Relaxed structures: Co3Ni5Ge4

In Co3Ni5Ge4, every Ge atom was replaced by Al, Si or Sn. Each began in the structure of Co3Ni5Ge4, and the atoms and the lattice relaxed within its symmetry.

Co3Ni5Ge4 (P3m1), unstable to distortion according to a learned potential, relaxed in PBEsol (VASP):
{"group": "P3m1", "cell": {"a": 3.955, "c": 10.008}, "sites": [["Co", "1a", 0, 0, 0.25], ["Co", "1a", 0, 0, 0.9993], ["Co", "1b", "1/3", "2/3", 0.8724], ["Ge", "1b", "1/3", "2/3", 0.1212], ["Ge", "1b", "1/3", "2/3", 0.63], ["Ge", "1c", "2/3", "1/3", 0.3693], ["Ge", "1c", "2/3", "1/3", 0.8803], ["Ni", "1a", 0, 0, 0.5002], ["Ni", "1a", 0, 0, 0.7494], ["Ni", "1b", "1/3", "2/3", 0.379], ["Ni", "1c", "2/3", "1/3", 0.1262], ["Ni", "1c", "2/3", "1/3", 0.6227]]}

Co3Ni5Al4 (P3m1), spin-polarized, relaxed in PBEsol (VASP):
{"group": "P3m1", "cell": {"a": 3.971, "c": 9.801}, "sites": [["Al", "1b", "1/3", "2/3", 0.1617], ["Al", "1b", "1/3", "2/3", 0.6566], ["Al", "1c", "2/3", "1/3", 0.3429], ["Al", "1c", "2/3", "1/3", 0.8416], ["Co", "1a", 0, 0, 0.2464], ["Co", "1a", 0, 0, 0.9974], ["Co", "1b", "1/3", "2/3", 0.9195], ["Ni", "1a", 0, 0, 0.4975], ["Ni", "1a", 0, 0, 0.7477], ["Ni", "1b", "1/3", "2/3", 0.4086], ["Ni", "1c", "2/3", "1/3", 0.0899], ["Ni", "1c", "2/3", "1/3", 0.5901]]}

Co3Ni5Si4 (P3m1), spin-polarized, unstable to distortion according to a learned potential, relaxed in PBEsol (VASP):
{"group": "P3m1", "cell": {"a": 3.853, "c": 9.806}, "sites": [["Co", "1a", 0, 0, 0.2503], ["Co", "1a", 0, 0, 0.9993], ["Co", "1b", "1/3", "2/3", 0.8712], ["Ni", "1a", 0, 0, 0.5005], ["Ni", "1a", 0, 0, 0.7493], ["Ni", "1b", "1/3", "2/3", 0.3797], ["Ni", "1c", "2/3", "1/3", 0.1263], ["Ni", "1c", "2/3", "1/3", 0.6236], ["Si", "1b", "1/3", "2/3", 0.12], ["Si", "1b", "1/3", "2/3", 0.6299], ["Si", "1c", "2/3", "1/3", 0.3681], ["Si", "1c", "2/3", "1/3", 0.8818]]}

Co3Ni5Sn4 (P3m1), spin-polarized, relaxed in PBEsol (VASP):
{"group": "P3m1", "cell": {"a": 4.219, "c": 10.389}, "sites": [["Co", "1a", 0, 0, 0.2477], ["Co", "1a", 0, 0, 0.9992], ["Co", "1b", "1/3", "2/3", 0.8758], ["Ni", "1a", 0, 0, 0.4996], ["Ni", "1a", 0, 0, 0.7512], ["Ni", "1b", "1/3", "2/3", 0.3771], ["Ni", "1c", "2/3", "1/3", 0.1247], ["Ni", "1c", "2/3", "1/3", 0.6233], ["Sn", "1b", "1/3", "2/3", 0.1249], ["Sn", "1b", "1/3", "2/3", 0.6281], ["Sn", "1c", "2/3", "1/3", 0.3718], ["Sn", "1c", "2/3", "1/3", 0.8766]]}

Co3Ni5Si4 (P3m1), held on the lattice of Co3Ni5Ge4, spin-polarized, relaxed in r2SCAN (VASP):
{"group": "P3m1", "cell": {"a": 3.962, "c": 10.044}, "sites": [["Co", "1a", 0, 0, 0.001], ["Co", "1a", 0, 0, 0.2484], ["Co", "1b", "1/3", "2/3", 0.8703], ["Ni", "1a", 0, 0, 0.4993], ["Ni", "1a", 0, 0, 0.7495], ["Ni", "1b", "1/3", "2/3", 0.3832], ["Ni", "1c", "2/3", "1/3", 0.1275], ["Ni", "1c", "2/3", "1/3", 0.6233], ["Si", "1b", "1/3", "2/3", 0.1174], ["Si", "1b", "1/3", "2/3", 0.6289], ["Si", "1c", "2/3", "1/3", 0.3714], ["Si", "1c", "2/3", "1/3", 0.8798]]}

Co3Ni5Si4 (P3m1), held on the lattice of Co3Ni5Ge4, spin-polarized, relaxed in PBEsol (VASP):
{"group": "P3m1", "cell": {"a": 3.955, "c": 10.008}, "sites": [["Co", "1a", 0, 0, 0.2501], ["Co", "1a", 0, 0, 0.9994], ["Co", "1b", "1/3", "2/3", 0.8717], ["Ni", "1a", 0, 0, 0.5003], ["Ni", "1a", 0, 0, 0.7493], ["Ni", "1b", "1/3", "2/3", 0.3794], ["Ni", "1c", "2/3", "1/3", 0.1265], ["Ni", "1c", "2/3", "1/3", 0.6233], ["Si", "1b", "1/3", "2/3", 0.1195], ["Si", "1b", "1/3", "2/3", 0.6308], ["Si", "1c", "2/3", "1/3", 0.3678], ["Si", "1c", "2/3", "1/3", 0.8821]]}
